Relaxed structures: MgAl

Films of MgAl with (001) faces were cut to different thicknesses. Each has the bulk's composition, and bare surfaces. Indices refer to the conventional cell of the ordered crystal (P2/m). The in-plane lattice was held at the bulk's, and all atoms relaxed.

MgAl (P2/m), relaxed in PBEsol (VASP):
{"group": "P2/m", "cell": {"a": 5.116, "b": 2.979, "c": 7.687, "beta": 99.22}, "sites": [["Al", "1e", 0.5, 0.5, 0], ["Al", "2m", 0.2786, 0, 0.698], ["Mg", "1a", 0, 0, 0], ["Mg", "2n", 0.2348, 0.5, 0.3562]]}

The (001) surface of MgAl (P2/m), 7.6 Å film, relaxed in PBEsol (VASP):
6
Lattice="2.9789 0 0 0 5.1165 0 0 0 18.3752" pbc="T T F"
Mg 1.489 3.186 6.545
Al 0 0.684 6.857
Al 1.489 1.352 9.188
Mg 0 3.91 9.188
Al 0 2.019 11.518
Mg 1.489 4.634 11.83

The (001) surface of MgAl (P2/m), 15.1 Å film, relaxed in PBEsol (VASP):
12
Lattice="2.9789 0 0 0 5.1165 0 0 0 25.9284" pbc="T T F"
Mg 1.489 4.098 6.545
Al 0 1.55 6.743
Al 1.489 2.392 8.974
Mg 0 4.922 9.273
Al 0 2.05 11.29
Mg 1.489 4.584 12.025
Mg 1.489 2.029 13.903
Al 0 4.564 14.638
Mg 0 1.692 16.656
Al 1.489 4.221 16.954
Al 0 5.064 19.186
Mg 1.489 2.515 19.384

The (001) surface of MgAl (P2/m), 22.7 Å film, relaxed in PBEsol (VASP):
18
Lattice="2.9789 0 0 0 5.1165 0 0 0 33.4817" pbc="T T F"
Mg 1.489 3.074 6.672
Al 0 0.552 6.966
Al 1.489 1.311 9.259
Mg 0 3.883 9.296
Al 0 2.059 11.521
Mg 1.489 4.62 11.942
Mg 1.489 1.924 14.081
Al 0 4.487 14.509
Al 1.489 0.145 16.741
Mg 0 2.703 16.741
Al 0 0.92 18.973
Mg 1.489 3.483 19.401
Mg 1.489 0.787 21.54
Al 0 3.348 21.961
Mg 0 1.524 24.185
Al 1.489 4.096 24.223
Al 0 4.855 26.515
Mg 1.489 2.333 26.81
